Relaxed structures: CoAu5In2Bi2

In CoAu5In2Bi2, every In atom was replaced by Al or Ga. Each began in the structure of CoAu5In2Bi2, and the atoms and the lattice relaxed within its symmetry.

CoAu5In2Bi2 (P3m1), unstable to distortion according to a learned potential, relaxed in PBEsol (VASP):
{"group": "P3m1", "cell": {"a": 4.498, "c": 12.082}, "sites": [["Au", "1a", 0, 0, 0.4172], ["Au", "1b", "1/3", "2/3", 0.5074], ["Au", "1b", "1/3", "2/3", 0.9806], ["Au", "1c", "2/3", "1/3", 0.0824], ["Au", "1c", "2/3", "1/3", 0.5913], ["Bi", "1a", 0, 0, 0.1628], ["Bi", "1c", "2/3", "1/3", 0.8417], ["Co", "1a", 0, 0, 0.8997], ["In", "1a", 0, 0, 0.6738], ["In", "1c", "2/3", "1/3", 0.3431]]}

CoAu5Al2Bi2 (P3m1), relaxed in PBEsol (VASP):
{"group": "P3m1", "cell": {"a": 4.304, "c": 12.704}, "sites": [["Al", "1a", 0, 0, 0.675], ["Al", "1c", "2/3", "1/3", 0.3989], ["Au", "1a", 0, 0, 0.3935], ["Au", "1b", "1/3", "2/3", 0.5029], ["Au", "1b", "1/3", "2/3", 0.9717], ["Au", "1c", "2/3", "1/3", 0.0727], ["Au", "1c", "2/3", "1/3", 0.6069], ["Bi", "1a", 0, 0, 0.1696], ["Bi", "1c", "2/3", "1/3", 0.8321], ["Co", "1a", 0, 0, 0.8768]]}

CoAu5Ga2Bi2 (P3m1), relaxed in PBEsol (VASP):
{"group": "P3m1", "cell": {"a": 4.324, "c": 12.584}, "sites": [["Au", "1a", 0, 0, 0.4009], ["Au", "1b", "1/3", "2/3", 0.5064], ["Au", "1b", "1/3", "2/3", 0.9733], ["Au", "1c", "2/3", "1/3", 0.0742], ["Au", "1c", "2/3", "1/3", 0.6038], ["Bi", "1a", 0, 0, 0.1711], ["Bi", "1c", "2/3", "1/3", 0.8333], ["Co", "1a", 0, 0, 0.8802], ["Ga", "1a", 0, 0, 0.676], ["Ga", "1c", "2/3", "1/3", 0.3807]]}

CoAu5Al2Bi2 (P3m1), held on the lattice of CoAu5In2Bi2, relaxed in r2SCAN (VASP):
{"group": "P3m1", "cell": {"a": 4.486, "c": 12.553}, "sites": [["Al", "1a", 0, 0, 0.6724], ["Al", "1c", "2/3", "1/3", 0.404], ["Au", "1a", 0, 0, 0.3934], ["Au", "1b", "1/3", "2/3", 0.4996], ["Au", "1b", "1/3", "2/3", 0.9725], ["Au", "1c", "2/3", "1/3", 0.0773], ["Au", "1c", "2/3", "1/3", 0.6082], ["Bi", "1a", 0, 0, 0.1643], ["Bi", "1c", "2/3", "1/3", 0.8366], ["Co", "1a", 0, 0, 0.8716]]}

CoAu5Al2Bi2 (P3m1), held on the lattice of CoAu5In2Bi2, relaxed in PBEsol (VASP):
{"group": "P3m1", "cell": {"a": 4.498, "c": 12.081}, "sites": [["Al", "1a", 0, 0, 0.6654], ["Al", "1c", "2/3", "1/3", 0.3871], ["Au", "1a", 0, 0, 0.4049], ["Au", "1b", "1/3", "2/3", 0.5039], ["Au", "1b", "1/3", "2/3", 0.9754], ["Au", "1c", "2/3", "1/3", 0.0815], ["Au", "1c", "2/3", "1/3", 0.6023], ["Bi", "1a", 0, 0, 0.166], ["Bi", "1c", "2/3", "1/3", 0.8373], ["Co", "1a", 0, 0, 0.8761]]}
